Computed properties of InSbPAs (Pmm2)

This crystal was built from InGaPAs (Pmm2; itself made from InGaAs2 by substitution) by replacing Ga by Sb.

We optimised the atoms and lattice with plane-wave PBE in VASP, keeping the symmetry. For comparison we relaxed it with the machine-learned potential PET-MAD-S 1.6.

Computing times, on virtual CPUs of a shared server
Method | k-points | One run
PBE (VASP) | 9×9×6 | not given
r2SCAN+D3(BJ) (GPAW) | 9×9×6 | 3.7 min on 4 CPUs
HSE03 (VASP) | 5×5×4 | not given
PET-MAD-S 1.6 | n/a | under 1 s on 1 CPU
One run is the wall time to compute the 4-atom cell from scratch, at fixed geometry with those k-points, plus any analysis of its bands, orbitals and charges, which differs between methods.

The cell's proportions changed by 82% as it relaxed. A machine-learned potential finds that this structure, once disturbed, distorts and gains at least 6 meV per atom. The density of states is a broadened average over interpolated bands, and can be 20% or more from the value at the Fermi level itself. The formation energy's elemental references include orthorhombic P. The Fermi velocity is from interpolated bands, which at times puts it 10 to 20% too low.

Property | PBE | PET-MAD-S 1.6
Formation energy (eV/atom) | 0.020 | −0.041
Volume per atom (Å³) | 24.45 | 24.13
Bulk modulus (GPa) | n/a | 35
Density of states at E_F (states/eV per atom) | 0.26 | n/a
Mean Fermi velocity (10⁵ m/s) | 6.0 | n/a

It has no band gap in PBE. With 12×12×8 k-points in place of 9×9×6, PBE gives a density of states at E_F of 0.21 states/eV per atom and a mean Fermi velocity of 8.8 × 10⁵ m/s.

At 0 K, PET-MAD-S 1.6 finds a vibration that is very soft or unstable.

The crystal is orthorhombic (Pmm2). Its primitive cell in extended XYZ format, in Å:
4
Lattice="5.5104 0 0 0 4.1047 0 0 0 4.3243" pbc="T T T"
P 0 2.052 0.662
Sb 2.755 2.052 0.477
As 2.755 0 3.029
In 0 0 2.319